Relaxed structures: NbW2Mo5

In NbW2Mo5, a fraction x of the Nb atoms was replaced by Ta. Every composition used one cell of 16 atoms with 2 of these sites, and the atoms and the lattice relaxed.

NbW2Mo5 (I4/mmm), relaxed in PBEsol (our DFT code):
{"group": "I4/mmm", "cell": {"a": 6.301, "c": 6.297}, "sites": [["Mo", "2b", 0, 0, 0.5], ["Mo", "8f", 0.25, 0.25, 0.25], ["Nb", "2a", 0, 0, 0], ["W", "4c", 0, 0.5, 0]]}

NbW2Mo5 (I4/mmm), relaxed in TM (VASP):
{"group": "I4/mmm", "cell": {"a": 6.335, "c": 6.329}, "sites": [["Mo", "2b", 0, 0, 0.5], ["Mo", "8f", 0.25, 0.25, 0.25], ["Nb", "2a", 0, 0, 0], ["W", "4c", 0, 0.5, 0]]}

NbW2Mo5 (I4/mmm), relaxed in HSE06 (our DFT code):
{"group": "I4/mmm", "cell": {"a": 6.317, "c": 6.313}, "sites": [["Mo", "2b", 0, 0, 0.5], ["Mo", "8f", 0.25, 0.25, 0.25], ["Nb", "2a", 0, 0, 0], ["W", "4c", 0, 0.5, 0]]}

TaNbW4Mo10 (P4/mmm), relaxed in PBEsol (our DFT code):
{"group": "P4/mmm", "cell": {"a": 6.302, "c": 6.297}, "sites": [["Mo", "1b", 0, 0, 0.5], ["Mo", "1c", 0.5, 0.5, 0], ["Mo", "8r", 0.2502, 0.2502, 0.2502], ["Nb", "1d", 0.5, 0.5, 0.5], ["Ta", "1a", 0, 0, 0], ["W", "2e", 0, 0.5, 0.5], ["W", "2f", 0, 0.5, 0]]}

TaNbW4Mo10 (P4/mmm), relaxed in TM (VASP):
{"group": "P4/mmm", "cell": {"a": 6.335, "c": 6.329}, "sites": [["Mo", "1b", 0, 0, 0.5], ["Mo", "1c", 0.5, 0.5, 0], ["Mo", "8r", 0.2502, 0.2502, 0.2502], ["Nb", "1d", 0.5, 0.5, 0.5], ["Ta", "1a", 0, 0, 0], ["W", "2e", 0, 0.5, 0.5], ["W", "2f", 0, 0.5, 0]]}

TaNbW4Mo10 (P4/mmm), relaxed in HSE06 (our DFT code):
{"group": "P4/mmm", "cell": {"a": 6.317, "c": 6.316}, "sites": [["Mo", "1b", 0, 0, 0.5], ["Mo", "1c", 0.5, 0.5, 0], ["Mo", "8r", 0.2503, 0.2503, 0.2503], ["Nb", "1d", 0.5, 0.5, 0.5], ["Ta", "1a", 0, 0, 0], ["W", "2e", 0, 0.5, 0.5], ["W", "2f", 0, 0.5, 0]]}

TaW2Mo5 (I4/mmm), relaxed in PBEsol (our DFT code):
{"group": "I4/mmm", "cell": {"a": 6.303, "c": 6.297}, "sites": [["Mo", "2b", 0, 0, 0.5], ["Mo", "8f", 0.25, 0.25, 0.25], ["Ta", "2a", 0, 0, 0], ["W", "4c", 0, 0.5, 0]]}

TaW2Mo5 (I4/mmm), relaxed in TM (VASP):
{"group": "I4/mmm", "cell": {"a": 6.335, "c": 6.331}, "sites": [["Mo", "2b", 0, 0, 0.5], ["Mo", "8f", 0.25, 0.25, 0.25], ["Ta", "2a", 0, 0, 0], ["W", "4c", 0, 0.5, 0]]}

TaW2Mo5 (I4/mmm), relaxed in HSE06 (our DFT code):
{"group": "I4/mmm", "cell": {"a": 6.318, "c": 6.319}, "sites": [["Mo", "2b", 0, 0, 0.5], ["Mo", "8f", 0.25, 0.25, 0.25], ["Ta", "2a", 0, 0, 0], ["W", "4c", 0, 0.5, 0]]}
